Crystal record: LuPd3Au (Cm)

This crystal was derived from LuAg4 (I4/m) by replacing Ag by Pd, then replacing 25% of the Pd by Au in an ordered pattern.

How was it computed?
We optimised the atoms and lattice with plane-wave r2SCAN in our DFT code, keeping the symmetry. We then ran the hybrid HSE06 (our DFT code) on the result. For comparison we relaxed it with PBEsol (our DFT code) and the machine-learned potential PET-OMat-S.

Computing times, on virtual CPUs of a shared AMD EPYC server
Method | k-points | One run
r2SCAN (our DFT code) | 11×11×11 | 5.5 min on 1 CPU
r2SCAN (VASP) | 11×11×11 | not given
PBEsol (our DFT code) | 11×11×11 | 2.9 min on 1 CPU
HISS (our DFT code) | 9×9×9 | 2.5 min on 8 CPUs
HSE06 (our DFT code) | 9×9×9 | 2.4 min on 8 CPUs
PET-OMat-S | n/a | under 1 s on 1 CPU
One run is the wall time to compute the 5-atom cell from scratch, at fixed geometry with those k-points, plus any analysis of its bands, orbitals and charges, which differs between methods.

HSE06 tends to make a metal's bands too wide and its moments too large, so a GGA is often nearer to measurement. The density of states is a broadened average over interpolated bands, and can be 20% or more from the value at the Fermi level itself.

Where are the atoms?
Monoclinic, Cm (No. 8), with a = 9.025 Å, b = 4.103 Å, c = 6.391 Å, β = 134.1°
Au 2a (0.193, 0, 0.601)
Pd 2a (0.802, 0, 0.398), 2a (0.594, 0, 0.791), 2a (0.405, 0, 0.207)
Lu 2a (0.006, 0, 0.003)

What is known of its stability?
At 0 K, PBEsol finds no imaginary vibration at the zone centre. Its r2SCAN energy of mixing from LuPd4 and LuAu4 in the I4/m structure is −17 meV/atom.

What does the calculation predict?
Formation energy (eV/atom): r2SCAN gives −0.695, PBEsol gives −0.648, PET-OMat-S gives −0.702
Volume per atom (Å³): r2SCAN gives 17.01, PBEsol gives 16.59, PET-OMat-S gives 17.34
Bulk modulus (GPa): PET-OMat-S gives 131
Density of states within 0.4 eV of E_F (states/eV per atom): r2SCAN gives 0.48, HSE06 gives 0.38, PBEsol gives 0.53

It has no band gap in r2SCAN. It has none in HISS or HSE06 either.